Crystal record: K4Bi3SbS4Se4 (Cm)

This crystal was modelled from KBiSSe (R3m) by rearranging the S and Se atoms into a pattern of space group Cm, then replacing 25% of the Bi by Sb in an ordered pattern.

PBEsol: plane-wave DFT (GPAW), gave the structure
G0W0@PBEsol: many-body GW (VASP), at the PBEsol geometry
PET-MAD-S 1.6: machine-learned potential, relaxed for itself

Computing times, on virtual CPUs of a shared Intel Xeon server
Method | k-points | One run
PBEsol (GPAW) | 4×4×4 | 4.1 min on 6 CPUs
r2SCAN (VASP) | 4×4×4 | not given
r2SCAN0 (VASP) | 2×2×2 | not given
HSE06 (VASP) | 2×2×2 | not given
G0W0@PBEsol (VASP) | 2×2×2 | not given
PET-MAD-S 1.6 | n/a | under 1 s on 1 CPU
One run is the wall time to compute the 16-atom cell from scratch, at fixed geometry with those k-points, plus any analysis of its bands, orbitals and charges, which differs between methods.

The G0W0@PBEsol gap is rough, as its basis and k-mesh aren't fully converged. Spin-orbit coupling is left out of the properties listed below, though the crystal holds Bi and Sb. The formation energy's elemental references include the S8 molecule.

Monoclinic, Cm (No. 8), with a = 14.413 Å, b = 8.286 Å, c = 8.895 Å, β = 122.7°
S 4b (0.4858, 0.254, 0.708), 2a (0.2437, 0, 0.713), 2a (0.7754, 0, 0.300)
Se 2a (0.7404, 0, 0.725), 2a (0.2595, 0, 0.281), 4b (0.0093, 0.246, 0.285)
K 4b (0.2457, 0.247, 0.995), 2a (0.9993, 0, 0.991), 2a (0.5031, 0, 0.993)
Sb 2a (0.9902, 0, 0.498)
Bi 2a (0.4993, 0, 0.503), 4b (0.2537, 0.245, 0.510)

At 0 K, PET-MAD-S 1.6 finds no imaginary vibration at the zone centre.

Property | PBEsol | G0W0@PBEsol | PET-MAD-S 1.6
Band gap (eV) | 0.94 | 1.62 | n/a
Formation energy (eV/atom) | −0.778 | n/a | −0.909
Volume per atom (Å³) | 27.94 | n/a | 29.31
Bulk modulus (GPa) | n/a | n/a | 26

In PBEsol the gap is indirect; the valence edge is mainly S p, Se p and Sb s. r2SCAN0 typically makes a semiconductor's gap 0.7 eV too wide. The hybrid r2SCAN0 in the program VASP disagrees on the band gap, giving 2.44 eV. TM in the program VASP has no result, as it failed a test of convergence.